Relaxed structures: YScGaN3

Biaxial strain was applied to YScGaN3 in the (001) plane. Positive strain is tensile. Indices refer to the conventional cell of the ordered crystal (Imm2). The atoms and the rest of the lattice relaxed, so that the only stress is the imposed one.

YScGaN3 (Imm2), -3% biaxial strain in the (001) plane, relaxed in PBEsol (VASP):
{"group": "Imm2", "cell": {"a": 3.1, "b": 4.523, "c": 9.68}, "sites": [["Ga", "2a", 0, 0, 0.3392], ["N", "2b", 0, 0.5, 0.3429], ["N", "2b", 0, 0.5, 0.6652], ["N", "2b", 0, 0.5, 0.9834], ["Sc", "2a", 0, 0, 0.9986], ["Y", "2a", 0, 0, 0.6707]]}

YScGaN3 (Imm2), -1.5% biaxial strain in the (001) plane, relaxed in PBEsol (VASP):
{"group": "Imm2", "cell": {"a": 3.148, "b": 4.593, "c": 9.58}, "sites": [["Ga", "2a", 0, 0, 0.338], ["N", "2b", 0, 0.5, 0.3431], ["N", "2b", 0, 0.5, 0.6664], ["N", "2b", 0, 0.5, 0.9837], ["Sc", "2a", 0, 0, 0.9991], ["Y", "2a", 0, 0, 0.6698]]}

YScGaN3 (Imm2), +1.5% biaxial strain in the (001) plane, relaxed in PBEsol (VASP):
{"group": "Imm2", "cell": {"a": 3.244, "b": 4.733, "c": 9.419}, "sites": [["Ga", "2a", 0, 0, 0.3366], ["N", "2b", 0, 0.5, 0.3431], ["N", "2b", 0, 0.5, 0.6672], ["N", "2b", 0, 0.5, 0.9843], ["Sc", "2a", 0, 0, 0.0003], ["Y", "2a", 0, 0, 0.6684]]}

YScGaN3 (Imm2), +3% biaxial strain in the (001) plane, relaxed in PBEsol (VASP):
{"group": "Imm2", "cell": {"a": 3.292, "b": 4.803, "c": 9.355}, "sites": [["Ga", "2a", 0, 0, 0.3361], ["N", "2b", 0, 0.5, 0.343], ["N", "2b", 0, 0.5, 0.6671], ["N", "2b", 0, 0.5, 0.9847], ["Sc", "2a", 0, 0, 0.0011], ["Y", "2a", 0, 0, 0.668]]}

YScGaN3 (Imm2), +3% biaxial strain in the (001) plane, other dimensions held, relaxed in PBEsol (VASP):
{"group": "Imm2", "cell": {"a": 3.292, "b": 4.803, "c": 9.493}, "sites": [["Ga", "2a", 0, 0, 0.3373], ["N", "2b", 0, 0.5, 0.3427], ["N", "2b", 0, 0.5, 0.666], ["N", "2b", 0, 0.5, 0.9846], ["Sc", "2a", 0, 0, 0.0005], ["Y", "2a", 0, 0, 0.6689]]}
